Relaxed structures: Cu5In

In Cu5In, every In atom was replaced by Sb, Au or Bi. Each began in the structure of Cu5In, and the atoms and the lattice relaxed within its symmetry.

Cu5Sb (C2/m), relaxed in r2SCAN:
{"group": "C2/m", "cell": {"a": 4.5, "b": 8.355, "c": 4.417, "beta": 105.22}, "sites": [["Cu", "2a", 0, 0, 0], ["Cu", "4g", 0, 0.319, 0], ["Cu", "4h", 0, 0.1684, 0.5], ["Sb", "2d", 0, 0.5, 0.5]]}

Cu5Au (C2/m), relaxed in PBEsol (doubtful):
{"group": "C2/m", "cell": {"a": 4.495, "b": 7.831, "c": 4.467, "beta": 109.19}, "sites": [["Au", "2d", 0, 0.5, 0.5], ["Cu", "2a", 0, 0, 0], ["Cu", "4g", 0, 0.3256, 0], ["Cu", "4h", 0, 0.1668, 0.5]]}

Cu5Au (C2/m), relaxed in r2SCAN:
{"group": "C2/m", "cell": {"a": 4.516, "b": 7.878, "c": 4.484, "beta": 109.12}, "sites": [["Au", "2d", 0, 0.5, 0.5], ["Cu", "2a", 0, 0, 0], ["Cu", "4g", 0, 0.325, 0], ["Cu", "4h", 0, 0.1669, 0.5]]}

Cu5Au (C2/m), relaxed in HSE06:
{"group": "C2/m", "cell": {"a": 4.572, "b": 7.962, "c": 4.547, "beta": 109.38}, "sites": [["Au", "2d", 0, 0.5, 0.5], ["Cu", "2a", 0, 0, 0], ["Cu", "4g", 0, 0.3274, 0], ["Cu", "4h", 0, 0.1672, 0.5]]}

Cu5Bi (C2/m), relaxed in r2SCAN:
{"group": "C2/m", "cell": {"a": 4.499, "b": 8.921, "c": 4.364, "beta": 101.64}, "sites": [["Bi", "2d", 0, 0.5, 0.5], ["Cu", "2a", 0, 0, 0], ["Cu", "4g", 0, 0.3044, 0], ["Cu", "4h", 0, 0.172, 0.5]]}

Cu5Au (C2/m), held on the lattice of Cu5In, relaxed in PBEsol:
{"group": "C2/m", "cell": {"a": 4.539, "b": 7.983, "c": 4.495, "beta": 108.39}, "sites": [["Au", "2d", 0, 0.5, 0.5], ["Cu", "2a", 0, 0, 0], ["Cu", "4g", 0, 0.3253, 0], ["Cu", "4h", 0, 0.1674, 0.5]]}

Cu5Au (C2/m), held on the lattice of Cu5In, relaxed in r2SCAN:
{"group": "C2/m", "cell": {"a": 4.557, "b": 8.027, "c": 4.513, "beta": 108.26}, "sites": [["Au", "2d", 0, 0.5, 0.5], ["Cu", "2a", 0, 0, 0], ["Cu", "4g", 0, 0.3245, 0], ["Cu", "4h", 0, 0.1675, 0.5]]}

Cu5Au (C2/m), held on the lattice of Cu5In, relaxed in HSE06:
{"group": "C2/m", "cell": {"a": 4.593, "b": 8.17, "c": 4.567, "beta": 108.12}, "sites": [["Au", "2d", 0, 0.5, 0.5], ["Cu", "2a", 0, 0, 0], ["Cu", "4g", 0, 0.3272, 0], ["Cu", "4h", 0, 0.1683, 0.5]]}
